Computed properties of PdNiSi (P63/mmc)

The starting structure is that of Ni2Si (P6_3/mmc), with half of the Ni replaced by Pd in one ordered arrangement.

Structure relaxed by PBEsol in the program VASP. Relaxed separately: the machine-learned potential PET-OMat-S.

Computing times, on virtual CPUs of a shared server
Method | k-points | One run
PBEsol (VASP) | 10×10×7 | not given
rSCAN (GPAW) | 10×10×7 | 4.6 min on 4 CPUs
PET-OMat-S | n/a | under 1 s on 1 CPU
One run is the wall time to compute the 6-atom cell from scratch, at fixed geometry with those k-points, plus any analysis of its bands, orbitals and charges, which differs between methods.

A machine-learned potential finds that this structure, once disturbed, distorts and gains at least 132 meV per atom. The density of states is a broadened average over interpolated bands, and can be 20% or more from the value at the Fermi level itself. The properties listed below are for a state with no moment on Ni.

The crystal is hexagonal (P63/mmc). Its primitive cell in POSCAR format:
PdNiSi
1.0
3.9621 0 0
-1.9811 3.4313 0
0 0 5.3934
Si Ni Pd
2 2 2
Direct
0.6667 0.3333 0.25
0.3333 0.6667 0.75
0.3333 0.6667 0.25
0.6667 0.3333 0.75
0 0 0.5
0 0 0

Property | Method and value
Formation energy (eV/atom) | PBEsol gives −0.570, PET-OMat-S gives −0.503
Volume per atom (Å³) | PBEsol gives 12.22, PET-OMat-S gives 12.68
Bulk modulus (GPa) | PET-OMat-S gives 182
Density of states at E_F (states/eV per atom) | PBEsol gives 0.52
Highest phonon at Γ (cm⁻¹) | PET-OMat-S gives 363

It has no band gap in PBEsol, and the states at the Fermi level are mainly Ni d and Pd d.

At 0 K, local-orbital revPBE in the program SIESTA finds it unstable, with imaginary vibration at the zone centre (down to 59i cm⁻¹).